Monoclinic Ta4Ru5Co from first principles

This crystal was modelled from Nb4Ru5Co (C2/m) by replacing Nb by Ta.

Method
Our DFT code relaxed the cell in r2SCAN, with our DFT code's soft PAW datasets, plane waves to 500 eV, Gaussian smearing of 0.1 eV. That geometry also served for the hybrid HSE06 (our DFT code). A copy was also relaxed with PBEsol (our DFT code) and the machine-learned potential PET-OMat-S.

Computing times, on virtual CPUs of a shared AMD EPYC server
Method | k-points | One run
r2SCAN (our DFT code) | 7×7×6 | 2 min on 1 CPU
r2SCAN (VASP) | 7×7×6 | not given
PBEsol (our DFT code) | 7×7×6 | 63 s on 1 CPU
r2SCAN (our DFT code, second run) | 7×7×6 | 2.1 min on 2 CPUs
HSE06 (our DFT code) | 7×7×6 | 86 s on 8 CPUs
PET-OMat-S | n/a | under 1 s on 1 CPU
One run is the wall time to compute the 10-atom cell from scratch, at fixed geometry with those k-points, plus any analysis of its bands, orbitals and charges, which differs between methods.

The properties listed below are for a state with no moment on Co. HSE06 tends to make a metal's bands too wide and its moments too large, so a GGA is often nearer to measurement. The density of states is a broadened average over interpolated bands, and can be 20% or more from the value at the Fermi level itself.

Structure
The crystal is monoclinic (C2/m). Its primitive cell in extended XYZ format, in Å:
10
Lattice="7.1043 -2.1 -0.0032 7.1043 2.1 -0.0032 -1.8407 0 5.0317" pbc="T T T"
Co 0 0 0
Ta 2.535 0 0.644
Ta 9.833 0 4.381
Ta 4.713 0 3.315
Ta 7.655 0 1.71
Ru -0.92 0 2.516
Ru 1.758 0 3.135
Ru 10.61 0 1.89
Ru 5.237 0 0.7
Ru 7.131 0 4.325

Stability
At 0 K, PET-OMat-S finds no imaginary vibration in a supercell of 80 atoms.

Properties
Formation energy (eV/atom): r2SCAN gives −0.333, PBEsol gives −0.300, PET-OMat-S gives −0.301
Volume per atom (Å³): r2SCAN gives 15.01, PBEsol gives 14.79, PET-OMat-S gives 15.27
Bulk modulus (GPa): PET-OMat-S gives 248
Density of states within 0.4 eV of E_F (states/eV per atom): r2SCAN gives 0.52, HSE06 gives 0.27, PBEsol gives 0.58

It has no band gap in r2SCAN. It has none in HSE06 either.